Mo7Ni (P2/m)

Mo7Ni was modelled from Fe7Ni (P2/m; itself made from Fe by substitution) by replacing Fe by Mo.

Method
The geometry is from PBEsol (our DFT code, 420 eV cutoff) under symmetry constraints. Single-point runs followed with the hybrid HSE06 (our DFT code) and the hybrid HSE12s (our DFT code). Values from the machine-learned potential MACE-MPA-0 follow a separate relaxation.

Computing times, on virtual CPUs of a shared AMD EPYC server
Method | k-points | One run
PBEsol (our DFT code) | 17×5×9 | 98 s on 1 CPU
r2SCAN (VASP) | 17×5×9 | not given
HSE06 (our DFT code) | 14×4×7 | 64 s on 8 CPUs
HSE12s (our DFT code) | 14×4×7 | 71 s on 8 CPUs
MACE-MPA-0 | n/a | under 1 s on 1 CPU
One run is the wall time to compute the 8-atom cell from scratch, at fixed geometry with those k-points, plus any analysis of its bands, orbitals and charges, which differs between methods.

A machine-learned potential finds that this structure, once disturbed, distorts and gains at least 7 meV per atom. The properties listed below are for a state with no moment on Ni. HSE06 tends to make a metal's bands too wide and its moments too large, so a GGA is often nearer to measurement. HSE12s tends to make a metal's bands too wide and its moments too large, so a GGA is often nearer to measurement. HSE12s is a refit of the screened hybrid HSE06, with more exact exchange of half the range. The density of states is a broadened average over interpolated bands, and can be 20% or more from the value at the Fermi level itself.

Structure
data_Mo7Ni
_symmetry_space_group_name_H-M 'P2/m'
_symmetry_Int_Tables_number 10
_cell_length_a 2.656
_cell_length_b 8.739
_cell_length_c 5.179
_cell_angle_alpha 90
_cell_angle_beta 100.32
_cell_angle_gamma 90
loop_
_atom_site_label
_atom_site_fract_x
_atom_site_fract_y
_atom_site_fract_z
Mo1 0.2602 0.2446 0.253
Mo2 0 0.5 0.5
Mo3 0.5 0 0
Mo4 0.5 0.5 0
Ni1 0 0 0.5

Stability
At 0 K, PBEsol finds it unstable, with imaginary vibration at the zone centre (down to 79i cm⁻¹). In PBEsol it is unstable against its elements.

Properties
Property | Method and value
Formation energy (eV/atom) | PBEsol gives 0.072, MACE-MPA-0 gives 0.067
Volume per atom (Å³) | PBEsol gives 14.78, MACE-MPA-0 gives 15.14
Bulk modulus (GPa) | MACE-MPA-0 gives 277
Density of states at E_F (states/eV per atom) | PBEsol gives 0.86, HSE06 gives 0.60, HSE12s gives 0.60
Highest phonon at Γ (cm⁻¹) | PBEsol gives 268, MACE-MPA-0 gives 227

It has no band gap in PBEsol, and the states at the Fermi level are mainly Mo d and Ni d. It has none in HSE06 or HSE12s either.